Relaxed structures: Hf2InC

A uniaxial stress strained Hf2InC along [1-100]. Positive strain is tensile. Indices refer to the conventional cell of the ordered crystal (P63/mmc). The atoms and the rest of the lattice relaxed, so that the only stress is the imposed one.

Hf2InC (P63/mmc), -1% uniaxial strain along [1-100], relaxed in r2SCAN (VASP):
{"group": "Cmcm", "cell": {"a": 3.317, "b": 5.676, "c": 14.809}, "sites": [["C", "4a", 0, 0, 0], ["Hf", "8f", 0, 0.3336, 0.5821], ["In", "4c", 0, 0.3312, 0.25]]}

Hf2InC (P63/mmc), -1% uniaxial strain along [1-100], relaxed in PBEsol (VASP):
{"group": "Cmcm", "cell": {"a": 3.294, "b": 5.637, "c": 14.734}, "sites": [["C", "4a", 0, 0, 0], ["Hf", "8f", 0, 0.3337, 0.5822], ["In", "4c", 0, 0.3309, 0.25]]}

Hf2InC (P63/mmc), -2% uniaxial strain along [1-100], relaxed in r2SCAN (VASP):
{"group": "Cmcm", "cell": {"a": 3.324, "b": 5.619, "c": 14.839}, "sites": [["C", "4a", 0, 0, 0], ["Hf", "8f", 0, 0.3339, 0.5822], ["In", "4c", 0, 0.3288, 0.25]]}

Hf2InC (P63/mmc), -2% uniaxial strain along [1-100], relaxed in PBEsol (VASP):
{"group": "Cmcm", "cell": {"a": 3.3, "b": 5.58, "c": 14.766}, "sites": [["C", "4a", 0, 0, 0], ["Hf", "8f", 0, 0.3341, 0.5823], ["In", "4c", 0, 0.3284, 0.25]]}

Hf2InC (P63/mmc), -3% uniaxial strain along [1-100], relaxed in r2SCAN (VASP):
{"group": "Cmcm", "cell": {"a": 3.331, "b": 5.561, "c": 14.869}, "sites": [["C", "4a", 0, 0, 0], ["Hf", "8f", 0, 0.3342, 0.5823], ["In", "4c", 0, 0.3264, 0.25]]}

Hf2InC (P63/mmc), -3% uniaxial strain along [1-100], relaxed in PBEsol (VASP):
{"group": "Cmcm", "cell": {"a": 3.307, "b": 5.523, "c": 14.797}, "sites": [["C", "4a", 0, 0, 0], ["Hf", "8f", 0, 0.3346, 0.5824], ["In", "4c", 0, 0.3258, 0.25]]}

Hf2InC (P63/mmc), -3% uniaxial strain along [1-100], other dimensions held, relaxed in r2SCAN (VASP):
{"group": "Cmcm", "cell": {"a": 3.31, "b": 5.561, "c": 14.78}, "sites": [["C", "4a", 0, 0, 0], ["Hf", "8f", 0, 0.3341, 0.5826], ["In", "4c", 0, 0.3273, 0.25]]}

Hf2InC (P63/mmc), -3% uniaxial strain along [1-100], other dimensions held, relaxed in PBEsol (VASP):
{"group": "Cmcm", "cell": {"a": 3.287, "b": 5.523, "c": 14.703}, "sites": [["C", "4a", 0, 0, 0], ["Hf", "8f", 0, 0.3345, 0.5828], ["In", "4c", 0, 0.3268, 0.25]]}
